Relaxed structures: Au2Al

Films of Au2Al with (100) faces were cut to different thicknesses. Each has the bulk's composition, and bare surfaces. The in-plane lattice was held at the bulk's, and all atoms relaxed.

Au2Al (Pnma), relaxed in PBEsol:
{"group": "Pnma", "cell": {"a": 6.78, "b": 3.239, "c": 8.859}, "sites": [["Al", "4c", 0.1324, 0.25, 0.2754], ["Au", "4c", 0.0881, 0.25, 0.887], ["Au", "4c", 0.1485, 0.25, 0.5771]]}

The (100) surface of Au2Al (Pnma), 6.8 Å film, relaxed in PBEsol:
12
Lattice="3.2389 0 0 0 8.8593 0 0 0 18.4037" pbc="T T F"
Au 2.429 3.78 6.633
Au 2.429 1.066 6.826
Al 2.429 6.261 6.825
Au 0.81 7.862 7.916
Al 0.81 2.472 8.313
Au 0.81 5.137 8.724
Au 2.429 0.707 9.68
Al 2.429 6.902 10.091
Au 2.429 3.433 10.488
Al 0.81 1.831 11.579
Au 0.81 5.496 11.578
Au 0.81 8.21 11.77

The (100) surface of Au2Al (Pnma), 10.2 Å film, relaxed in PBEsol:
18
Lattice="3.2389 0 0 0 8.8593 0 0 0 21.7935" pbc="T T F"
Au 2.429 3.865 6.645
Al 2.429 6.361 6.773
Au 2.429 1.125 6.871
Au 0.81 7.951 7.888
Al 0.81 2.486 8.28
Au 0.81 5.272 8.738
Au 2.429 0.657 9.863
Al 2.429 6.947 10.036
Au 2.429 3.402 10.175
Au 0.81 5.458 11.618
Al 0.81 1.912 11.758
Au 0.81 8.203 11.931
Au 2.429 3.588 13.056
Al 2.429 6.373 13.514
Au 2.429 0.909 13.905
Au 0.81 7.735 14.923
Al 0.81 2.499 15.02
Au 0.81 4.994 15.148

The (100) surface of Au2Al (Pnma), 13.6 Å film, relaxed in PBEsol:
24
Lattice="3.2389 0 0 0 8.8593 0 0 0 25.1833" pbc="T T F"
Au 2.429 3.811 6.688
Al 2.429 6.324 6.802
Au 2.429 1.09 6.874
Au 0.81 7.92 7.906
Al 0.81 2.416 8.343
Au 0.81 5.211 8.698
Au 2.429 0.635 9.868
Al 2.429 6.896 10.022
Au 2.429 3.384 10.247
Au 0.81 5.378 11.577
Al 0.81 1.964 11.763
Au 0.81 8.127 11.889
Au 2.429 3.698 13.294
Al 2.429 6.394 13.421
Au 2.429 0.948 13.607
Au 0.81 7.813 14.937
Al 0.81 2.466 15.161
Au 0.81 5.064 15.316
Au 2.429 0.781 16.486
Al 2.429 6.845 16.84
Au 2.429 3.49 17.277
Au 0.81 5.52 18.31
Al 0.81 1.895 18.381
Au 0.81 8.24 18.495
